Tetragonal Ti2MoSn from first principles

This crystal was derived from Ti2TaSn (P4/mmm) by replacing Ta by Mo.

Our DFT code relaxed the cell in r2SCAN, with our DFT code's soft PAW datasets, plane waves to 500 eV, Gaussian smearing of 0.1 eV. A copy was also relaxed with the hybrid HSE06 (our DFT code).

Computing times, on virtual CPUs of a shared Intel Xeon server
Method | k-points | One run
r2SCAN (our DFT code) | 11×11×6 | 52 s on 1 CPU
r2SCAN+rVV10 (VASP) | 11×11×6 | not given
MS-B86bl (VASP) | 11×11×6 | not given
HSE06 (our DFT code) | 9×9×5 | 84 s on 2 CPUs
PBEsol+DMFT (w2dynamics) | 16×16×8 | not given
One run is the wall time to compute the 4-atom cell from scratch, at fixed geometry with those k-points, plus any analysis of its bands, orbitals and charges, which differs between methods. DMFT's k-points and times are for primitive cells, which can have fewer atoms, and one run covers its bands and all the iterations of its loop.

The plasma energy is the unscreened one, from the bands' slopes on the Fermi surface, which was sampled on a fine grid of its own, and not on the k-mesh. It is not the plasmon's energy, which is shifted by transitions between bands. Among metals that have been measured, Drude fits to optical data mostly come within 10% of such values for simple and noble metals. They are up to about 40% lower for transition metals and their compounds, and lower still for strongly correlated ones. The mean over directions is a root mean square. The resistivity is only the part that phonons cause in a perfect, ordered crystal, by the Boltzmann equation with harmonic phonons and no thermal expansion. In tests, half of 74 compounds measured 1.1 to 2 times r2SCAN's value, or 1.2 to 2.1 times PBEsol's, in part from their defects. A quarter measured more, carbides often several times as much, and a few about a third less than was computed. The mean over directions is the inverse of the mean conductivity, and is near a polycrystal's value. HSE06 tends to make a metal's bands too wide and its moments too large, so a GGA is often nearer to measurement.

Formation energy (eV/atom): r2SCAN gives −0.346, HSE06 gives −0.358
Volume per atom (Å³): r2SCAN gives 17.24, HSE06 gives 17.06
Resistivity from phonons at 300 K (mean over directions), in μΩ cm: r2SCAN gives 33.6
Drude plasma energy (mean over directions), in eV: r2SCAN gives 3.38

It has no band gap in r2SCAN, and the states at the Fermi level are mainly Ti d. It has none in HSE06 either. Dynamical mean-field theory (PBEsol+DMFT in w2dynamics; U = 3.2 eV and J = 0.53 eV on Mo d; U = 3.7 eV and J = 0.57 eV on Ti d) describes the paramagnet at 600 K. Such results depend on U and J. The paramagnet is a Fermi liquid. It has a mass enhancement of 1.2 and no large unscreened d moment.

At 0 K, r2SCAN finds no imaginary vibration in a supercell of 128 atoms.

The crystal is tetragonal (P4/mmm). Its primitive cell in POSCAR format:
Ti2MoSn
1.0
3.3555 0 0
0 3.3555 0
0 0 6.126
Ti Sn Mo
2 1 1
Direct
0 0 0.2268
0 0 0.7732
0.5 0.5 0.5
0.5 0.5 0